VZr2NbSi4 (Pmm2)

This crystal was modelled from TiZr2NbSi4 (Pmm2; itself made from TiSi by substitution) by replacing Ti by V.

How was it computed?
Structure relaxed by PBEsol in the program VASP. Also run on that structure: LAK (VASP).

Computing times, on virtual CPUs of a shared server
Method | k-points | One run
PBEsol (VASP) | 9×5×8 | 4.2 min on 2 CPUs
LAK (VASP) | 9×5×8 | 16 min on 2 CPUs
One run is the wall time to compute the 8-atom cell from scratch, at fixed geometry with those k-points, plus any analysis of its bands, orbitals and charges, which differs between methods.

A machine-learned potential finds that this structure, once disturbed, distorts and gains at least 246 meV per atom. The density of states is a broadened average over interpolated bands, and can be 20% or more from the value at the Fermi level itself.

What does the calculation predict?
Property | PBEsol | LAK
Formation energy (eV/atom) | −0.452 | n/a
Volume per atom (Å³) | 15.93 | n/a
Density of states at E_F (states/eV per atom) | 0.65 | 0.53

It has no band gap in PBEsol, and the states at the Fermi level are mainly V d, Zr d and Nb d. The machine-learned potential SevenNet-0 has no result, as it relaxes the crystal to another structure.

Where are the atoms?
The crystal is orthorhombic (Pmm2). Its primitive cell in fractional coordinates:
a, b, c = 3.611, 7.643, 4.618 Å; α, β, γ = 90°, 90°, 90°
Si 0 0.7472 0.6136
Si 0 0.2528 0.6136
Si 0.5 0.2593 0.0365
Si 0.5 0.7407 0.0365
V 0 0.5 0.0158
Zr 0.5 0.5 0.5077
Zr 0.5 0 0.5381
Nb 0 0 0.0442